Relaxed structures: CsRbLa2O4

One point defect at a time was put into CsRbLa2O4: O vacancy (site 1 of 2); Cs vacancy; Rb-on-Cs antisite. The perfect cell has 32 atoms. Its lattice was held, and the atoms relaxed.

CsRbLa2O4 (P-6m2), relaxed in r2SCAN+D4 (our DFT code):
{"group": "P-6m2", "cell": {"a": 3.744, "c": 13.38}, "sites": [["Cs", "1a", 0, 0, 0], ["La", "2i", "2/3", "1/3", 0.2569], ["O", "2g", 0, 0, 0.3456], ["O", "2h", "1/3", "2/3", 0.1684], ["Rb", "1d", "1/3", "2/3", 0.5]]}

A neutral O vacancy (site 1 of 2) in CsRbLa2O4 (P-6m2), 32-atom cell, spin-polarized, relaxed in r2SCAN (our DFT code):
{"group": "P3m1", "cell": {"a": 7.502, "c": 13.428}, "sites": [["Cs", "1b", "1/3", "2/3", 0.9987], ["Cs", "3d", 0.3344, 0.1672, 0.9974], ["La", "1c", "2/3", "1/3", 0.256], ["La", "1c", "2/3", "1/3", 0.7454], ["La", "3d", 0.1631, 0.3262, 0.2516], ["La", "3d", 0.1665, 0.333, 0.7449], ["O", "1a", 0, 0, 0.1668], ["O", "1a", 0, 0, 0.8354], ["O", "1b", "1/3", "2/3", 0.6603], ["O", "3d", 0.0037, 0.5019, 0.168], ["O", "3d", 0.3302, 0.1651, 0.3387], ["O", "3d", 0.3308, 0.1654, 0.6583], ["O", "3d", 0.5011, 0.0023, 0.8341], ["Rb", "1a", 0, 0, 0.4978], ["Rb", "3d", 0.5068, 0.0136, 0.5053]]}

A neutral O vacancy (site 1 of 2) in CsRbLa2O4 (P-6m2), 32-atom cell, spin-polarized, relaxed in PBEsol (VASP):
{"group": "P3m1", "cell": {"a": 7.442, "c": 13.263}, "sites": [["Cs", "1b", "1/3", "2/3", 0.9983], ["Cs", "3d", 0.3341, 0.1671, 0.9965], ["La", "1c", "2/3", "1/3", 0.256], ["La", "1c", "2/3", "1/3", 0.7453], ["La", "3d", 0.1625, 0.325, 0.2514], ["La", "3d", 0.1666, 0.3332, 0.7447], ["O", "1a", 0, 0, 0.1681], ["O", "1a", 0, 0, 0.834], ["O", "1b", "1/3", "2/3", 0.6584], ["O", "3d", 0.0045, 0.5023, 0.1705], ["O", "3d", 0.3293, 0.1647, 0.3393], ["O", "3d", 0.3315, 0.1657, 0.6574], ["O", "3d", 0.5007, 0.0015, 0.8333], ["Rb", "1a", 0, 0, 0.499], ["Rb", "3d", 0.5058, 0.0116, 0.5055]]}

A neutral O vacancy (site 1 of 2) in CsRbLa2O4 (P-6m2), 32-atom cell, spin-polarized, relaxed in r2SCAN+D4 (our DFT code):
{"group": "P3m1", "cell": {"a": 7.487, "c": 13.38}, "sites": [["Cs", "1a", 0, 0, 0.9986], ["Cs", "3d", 0.0011, 0.5005, 0.9975], ["La", "1b", "1/3", "2/3", 0.2561], ["La", "1b", "1/3", "2/3", 0.7452], ["La", "3d", 0.3336, 0.1668, 0.7448], ["La", "3d", 0.3403, 0.1701, 0.2517], ["O", "1a", 0, 0, 0.6598], ["O", "1c", "2/3", "1/3", 0.1667], ["O", "1c", "2/3", "1/3", 0.8356], ["O", "3d", 0.1648, 0.3297, 0.1678], ["O", "3d", 0.1678, 0.3356, 0.8343], ["O", "3d", 0.5013, 0.0027, 0.658], ["O", "3d", 0.5015, 0.003, 0.3392], ["Rb", "1c", "2/3", "1/3", 0.498], ["Rb", "3d", 0.1734, 0.3468, 0.505]]}

A neutral Cs vacancy in CsRbLa2O4 (P-6m2), 32-atom cell, spin-polarized, relaxed in r2SCAN (our DFT code):
{"group": "P-6m2", "cell": {"a": 7.502, "c": 13.428}, "sites": [["Cs", "3j", 0.0036, 0.5018, 0], ["La", "2h", "1/3", "2/3", 0.263], ["La", "6n", 0.3322, 0.1661, 0.2537], ["O", "2g", 0, 0, 0.3439], ["O", "2i", "2/3", "1/3", 0.1688], ["O", "6n", 0.172, 0.344, 0.1756], ["O", "6n", 0.5023, 0.0045, 0.3477], ["Rb", "1f", "2/3", "1/3", 0.5], ["Rb", "3k", 0.1641, 0.3282, 0.5]]}

A neutral Cs vacancy in CsRbLa2O4 (P-6m2), 32-atom cell, spin-polarized, relaxed in PBEsol (VASP):
{"group": "P-6m2", "cell": {"a": 7.442, "c": 13.263}, "sites": [["Cs", "3j", 0.1647, 0.3293, 0], ["La", "2g", 0, 0, 0.2626], ["La", "6n", 0.5005, 0.001, 0.2535], ["O", "2h", "1/3", "2/3", 0.1678], ["O", "2i", "2/3", "1/3", 0.3438], ["O", "6n", 0.1693, 0.3385, 0.3471], ["O", "6n", 0.3233, 0.1617, 0.1755], ["Rb", "1d", "1/3", "2/3", 0.5], ["Rb", "3k", 0.3381, 0.1691, 0.5]]}

A neutral Cs vacancy in CsRbLa2O4 (P-6m2), 32-atom cell, spin-polarized, relaxed in r2SCAN+D4 (our DFT code):
{"group": "P-6m2", "cell": {"a": 7.487, "c": 13.38}, "sites": [["Cs", "3j", 0.1648, 0.3297, 0], ["La", "2g", 0, 0, 0.2632], ["La", "6n", 0.5006, 0.0011, 0.2536], ["O", "2h", "1/3", "2/3", 0.1685], ["O", "2i", "2/3", "1/3", 0.3441], ["O", "6n", 0.1689, 0.3378, 0.348], ["O", "6n", 0.3227, 0.1613, 0.1753], ["Rb", "1d", "1/3", "2/3", 0.5], ["Rb", "3k", 0.3386, 0.1693, 0.5]]}

A neutral Rb-on-Cs antisite in CsRbLa2O4 (P-6m2), 32-atom cell, relaxed in r2SCAN (our DFT code):
{"group": "P-6m2", "cell": {"a": 7.502, "c": 13.428}, "sites": [["Cs", "3j", 0.1668, 0.3336, 0], ["La", "2g", 0, 0, 0.2553], ["La", "6n", 0.5004, 0.0007, 0.2552], ["O", "2h", "1/3", "2/3", 0.1685], ["O", "2i", "2/3", "1/3", 0.3446], ["O", "6n", 0.1657, 0.3314, 0.3438], ["O", "6n", 0.3359, 0.168, 0.166], ["Rb", "1d", "1/3", "2/3", 0.5], ["Rb", "1e", "2/3", "1/3", 0], ["Rb", "3k", 0.3331, 0.1666, 0.5]]}

A neutral Rb-on-Cs antisite in CsRbLa2O4 (P-6m2), 32-atom cell, relaxed in PBEsol (VASP):
{"group": "P-6m2", "cell": {"a": 7.442, "c": 13.263}, "sites": [["Cs", "3j", 0.5001, 0.0002, 0], ["La", "2h", "1/3", "2/3", 0.255], ["La", "6n", 0.3327, 0.1663, 0.2549], ["O", "2g", 0, 0, 0.3442], ["O", "2i", "2/3", "1/3", 0.1681], ["O", "6n", 0.0017, 0.5008, 0.3435], ["O", "6n", 0.1655, 0.331, 0.1658], ["Rb", "1a", 0, 0, 0], ["Rb", "1f", "2/3", "1/3", 0.5], ["Rb", "3k", 0.1668, 0.3335, 0.5]]}

A neutral Rb-on-Cs antisite in CsRbLa2O4 (P-6m2), 32-atom cell, relaxed in r2SCAN+D4 (our DFT code):
{"group": "P-6m2", "cell": {"a": 7.487, "c": 13.38}, "sites": [["Cs", "3j", 0.5001, 0.0003, 0], ["La", "2h", "1/3", "2/3", 0.2553], ["La", "6n", 0.3326, 0.1663, 0.2553], ["O", "2g", 0, 0, 0.3449], ["O", "2i", "2/3", "1/3", 0.1683], ["O", "6n", 0.0019, 0.501, 0.3441], ["O", "6n", 0.1653, 0.3307, 0.1658], ["Rb", "1a", 0, 0, 0], ["Rb", "1f", "2/3", "1/3", 0.5], ["Rb", "3k", 0.1668, 0.3336, 0.5]]}
